Relaxed structures: Pt3Al

In Pt3Al, one Al atom in 8 was replaced by Si, Ga or Pb. All runs used one cell of 32 atoms, in which the atoms and the lattice relaxed.

Pt3Al (I4/mcm), relaxed in HSE03:
{"group": "I4/mcm", "cell": {"a": 5.467, "c": 7.851}, "sites": [["Al", "4b", 0, 0.5, 0.25], ["Pt", "4a", 0, 0, 0.25], ["Pt", "8h", 0.212, 0.288, 0]]}

Pt3Al (I4/mcm), relaxed in HSE06:
{"group": "I4/mcm", "cell": {"a": 5.464, "c": 7.84}, "sites": [["Al", "4b", 0, 0.5, 0.25], ["Pt", "4a", 0, 0, 0.25], ["Pt", "8h", 0.2125, 0.2875, 0]]}

Si substituting for Al in Pt3Al (I4/mcm), 1 in 8, relaxed in r2SCAN:
{"group": "I-4m2", "cell": {"a": 7.728, "c": 15.801}, "sites": [["Al", "2a", 0, 0, 0], ["Al", "2c", 0, 0.5, 0.25], ["Al", "2d", 0, 0.5, 0.75], ["Al", "4e", 0, 0, 0.2506], ["Al", "4f", 0, 0.5, 0.5006], ["Pt", "8g", 0.2496, 0.2496, 0], ["Pt", "8h", 0.2473, 0.2527, 0.25], ["Pt", "8i", 0, 0.1998, 0.3791], ["Pt", "8i", 0, 0.2046, 0.8744], ["Pt", "8i", 0, 0.2959, 0.1245], ["Pt", "8i", 0, 0.2974, 0.6266], ["Si", "2b", 0, 0, 0.5]]}

Si substituting for Al in Pt3Al (I4/mcm), 1 in 8, relaxed in PBEsol:
{"group": "I-4m2", "cell": {"a": 7.702, "c": 15.695}, "sites": [["Al", "2a", 0, 0, 0], ["Al", "2c", 0, 0.5, 0.25], ["Al", "2d", 0, 0.5, 0.75], ["Al", "4e", 0, 0, 0.2499], ["Al", "4f", 0, 0.5, 0.5006], ["Pt", "8g", 0.2499, 0.2499, 0.5], ["Pt", "8h", 0.2477, 0.2523, 0.25], ["Pt", "8i", 0, 0.2063, 0.3784], ["Pt", "8i", 0, 0.2116, 0.8747], ["Pt", "8i", 0, 0.2895, 0.1245], ["Pt", "8i", 0, 0.2907, 0.6265], ["Si", "2b", 0, 0, 0.5]]}

Si substituting for Al in Pt3Al (I4/mcm), 1 in 8, relaxed in HSE03:
{"group": "I-4m2", "cell": {"a": 7.724, "c": 15.731}, "sites": [["Al", "2a", 0, 0, 0], ["Al", "2c", 0, 0.5, 0.25], ["Al", "2d", 0, 0.5, 0.75], ["Al", "4e", 0, 0, 0.2504], ["Al", "4f", 0, 0.5, 0.5006], ["Pt", "8g", 0.2495, 0.2495, 0], ["Pt", "8h", 0.2472, 0.2528, 0.25], ["Pt", "8i", 0, 0.2011, 0.3793], ["Pt", "8i", 0, 0.2063, 0.8743], ["Pt", "8i", 0, 0.2944, 0.1244], ["Pt", "8i", 0, 0.2958, 0.6265], ["Si", "2b", 0, 0, 0.5]]}

Si substituting for Al in Pt3Al (I4/mcm), 1 in 8, relaxed in HSE06:
{"group": "I-4m2", "cell": {"a": 7.719, "c": 15.714}, "sites": [["Al", "2a", 0, 0, 0], ["Al", "2c", 0, 0.5, 0.25], ["Al", "2d", 0, 0.5, 0.75], ["Al", "4e", 0, 0, 0.2504], ["Al", "4f", 0, 0.5, 0.5006], ["Pt", "8g", 0.2495, 0.2495, 0], ["Pt", "8h", 0.2472, 0.2528, 0.25], ["Pt", "8i", 0, 0.2012, 0.3793], ["Pt", "8i", 0, 0.2065, 0.8743], ["Pt", "8i", 0, 0.2942, 0.1244], ["Pt", "8i", 0, 0.2957, 0.6265], ["Si", "2b", 0, 0, 0.5]]}

Ga substituting for Al in Pt3Al (I4/mcm), 1 in 8, relaxed in r2SCAN:
{"group": "I-4m2", "cell": {"a": 7.738, "c": 15.802}, "sites": [["Al", "2a", 0, 0, 0], ["Al", "2c", 0, 0.5, 0.25], ["Al", "2d", 0, 0.5, 0.75], ["Al", "4e", 0, 0, 0.2504], ["Al", "4f", 0, 0.5, 0.5], ["Ga", "2b", 0, 0, 0.5], ["Pt", "8g", 0.2484, 0.2484, 0], ["Pt", "8h", 0.2497, 0.2503, 0.25], ["Pt", "8i", 0, 0.2085, 0.8745], ["Pt", "8i", 0, 0.2094, 0.3749], ["Pt", "8i", 0, 0.2911, 0.1251], ["Pt", "8i", 0, 0.2921, 0.6256]]}

Ga substituting for Al in Pt3Al (I4/mcm), 1 in 8, relaxed in PBEsol:
{"group": "I-4m2", "cell": {"a": 7.719, "c": 15.664}, "sites": [["Al", "2a", 0, 0, 0], ["Al", "2c", 0, 0.5, 0.25], ["Al", "2d", 0, 0.5, 0.75], ["Al", "4e", 0, 0, 0.2503], ["Al", "4f", 0, 0.5, 0.5], ["Ga", "2b", 0, 0, 0.5], ["Pt", "8g", 0.2487, 0.2487, 0], ["Pt", "8h", 0.2498, 0.2502, 0.25], ["Pt", "8i", 0, 0.2169, 0.8747], ["Pt", "8i", 0, 0.2176, 0.3749], ["Pt", "8i", 0, 0.2828, 0.1251], ["Pt", "8i", 0, 0.2839, 0.6256]]}

Ga substituting for Al in Pt3Al (I4/mcm), 1 in 8, relaxed in HSE03:
{"group": "I-4m2", "cell": {"a": 7.739, "c": 15.705}, "sites": [["Al", "2a", 0, 0, 0], ["Al", "2c", 0, 0.5, 0.25], ["Al", "2d", 0, 0.5, 0.75], ["Al", "4e", 0, 0, 0.2503], ["Al", "4f", 0, 0.5, 0], ["Ga", "2b", 0, 0, 0.5], ["Pt", "8g", 0.2485, 0.2485, 0], ["Pt", "8h", 0.2499, 0.2501, 0.25], ["Pt", "8i", 0, 0.2124, 0.8746], ["Pt", "8i", 0, 0.2135, 0.3746], ["Pt", "8i", 0, 0.2872, 0.1251], ["Pt", "8i", 0, 0.2883, 0.6255]]}

Ga substituting for Al in Pt3Al (I4/mcm), 1 in 8, relaxed in HSE06:
{"group": "I-4m2", "cell": {"a": 7.734, "c": 15.682}, "sites": [["Al", "2a", 0, 0, 0], ["Al", "2c", 0, 0.5, 0.25], ["Al", "2d", 0, 0.5, 0.75], ["Al", "4e", 0, 0, 0.2502], ["Al", "4f", 0, 0.5, 0], ["Ga", "2b", 0, 0, 0.5], ["Pt", "8g", 0.2485, 0.2485, 0], ["Pt", "8h", 0.2499, 0.2501, 0.25], ["Pt", "8i", 0, 0.213, 0.8746], ["Pt", "8i", 0, 0.2141, 0.3747], ["Pt", "8i", 0, 0.2866, 0.1251], ["Pt", "8i", 0, 0.2876, 0.6255]]}

Pb substituting for Al in Pt3Al (I4/mcm), 1 in 8, relaxed in r2SCAN:
{"group": "I-4m2", "cell": {"a": 7.812, "c": 15.785}, "sites": [["Al", "2a", 0, 0, 0], ["Al", "2c", 0, 0.5, 0.25], ["Al", "2d", 0, 0.5, 0.75], ["Al", "4e", 0, 0, 0.2506], ["Al", "4f", 0, 0.5, 0.0013], ["Pb", "2b", 0, 0, 0.5], ["Pt", "8g", 0.2416, 0.2416, 0], ["Pt", "8h", 0.2464, 0.2536, 0.75], ["Pt", "8i", 0, 0.2179, 0.8738], ["Pt", "8i", 0, 0.2308, 0.3692], ["Pt", "8i", 0, 0.2773, 0.127], ["Pt", "8i", 0, 0.2848, 0.626]]}

Pb substituting for Al in Pt3Al (I4/mcm), 1 in 8, relaxed in PBEsol:
{"group": "I-4m2", "cell": {"a": 7.789, "c": 15.656}, "sites": [["Al", "2a", 0, 0, 0], ["Al", "2c", 0, 0.5, 0.25], ["Al", "2d", 0, 0.5, 0.75], ["Al", "4e", 0, 0, 0.2509], ["Al", "4f", 0, 0.5, 0.001], ["Pb", "2b", 0, 0, 0.5], ["Pt", "8g", 0.2421, 0.2421, 0], ["Pt", "8h", 0.2475, 0.2525, 0.75], ["Pt", "8i", 0, 0.2278, 0.8738], ["Pt", "8i", 0, 0.2398, 0.3702], ["Pt", "8i", 0, 0.2673, 0.1269], ["Pt", "8i", 0, 0.2755, 0.6266]]}

Pb substituting for Al in Pt3Al (I4/mcm), 1 in 8, relaxed in HSE03:
{"group": "I-4m2", "cell": {"a": 7.8, "c": 15.736}, "sites": [["Al", "2a", 0, 0, 0], ["Al", "2c", 0, 0.5, 0.25], ["Al", "2d", 0, 0.5, 0.75], ["Al", "4e", 0, 0, 0.2505], ["Al", "4f", 0, 0.5, 0.0012], ["Pb", "2b", 0, 0, 0.5], ["Pt", "8g", 0.2421, 0.2421, 0], ["Pt", "8h", 0.2466, 0.2534, 0.75], ["Pt", "8i", 0, 0.2198, 0.8739], ["Pt", "8i", 0, 0.2323, 0.3695], ["Pt", "8i", 0, 0.2756, 0.127], ["Pt", "8i", 0, 0.2826, 0.6261]]}

Pb substituting for Al in Pt3Al (I4/mcm), 1 in 8, relaxed in HSE06:
{"group": "I-4m2", "cell": {"a": 7.793, "c": 15.722}, "sites": [["Al", "2a", 0, 0, 0], ["Al", "2c", 0, 0.5, 0.25], ["Al", "2d", 0, 0.5, 0.75], ["Al", "4e", 0, 0, 0.2505], ["Al", "4f", 0, 0.5, 0.0012], ["Pb", "2b", 0, 0, 0.5], ["Pt", "8g", 0.2422, 0.2422, 0], ["Pt", "8h", 0.2466, 0.2534, 0.75], ["Pt", "8i", 0, 0.22, 0.8738], ["Pt", "8i", 0, 0.2326, 0.3696], ["Pt", "8i", 0, 0.2754, 0.127], ["Pt", "8i", 0, 0.2823, 0.6261]]}
